Relaxed structures: Tl3AsSe3

In Tl3AsSe3, every Tl atom was replaced by Al, Y or Sb. Each began in the structure of Tl3AsSe3, and the atoms and the lattice relaxed within its symmetry.

Tl3AsSe3 (R3m), relaxed in revPBE (SIESTA):
{"group": "R3m", "cell": {"a": 10.656, "c": 7.363}, "sites": [["As", "3a", 0, 0, 0.7013], ["Se", "9b", 0.2112, 0.4225, 0.5096], ["Tl", "9b", 0.1959, 0.3918, 0.953]]}

Al3AsSe3 (R3m), unstable to distortion according to a learned potential, relaxed in PBEsol (VASP):
{"group": "R3m", "cell": {"a": 7.906, "c": 8.474}, "sites": [["Al", "9b", 0.2165, 0.4329, 0.8753], ["As", "3a", 0, 0, 0.7323], ["Se", "9b", 0.171, 0.342, 0.577]]}

Sb3AsSe3 (R3m), relaxed in PBEsol (VASP):
{"group": "R3m", "cell": {"a": 10.413, "c": 6.525}, "sites": [["As", "3a", 0, 0, 0.7126], ["Sb", "9b", 0.1861, 0.093, 0.2571], ["Se", "9b", 0.2129, 0.4258, 0.535]]}

Sb3AsSe3 (R3m), held on the lattice of Tl3AsSe3, relaxed in PBEsol (VASP):
{"group": "R3m", "cell": {"a": 9.749, "c": 7.091}, "sites": [["As", "3a", 0, 0, 0.727], ["Sb", "9b", 0.1984, 0.0992, 0.2403], ["Se", "9b", 0.206, 0.412, 0.547]]}
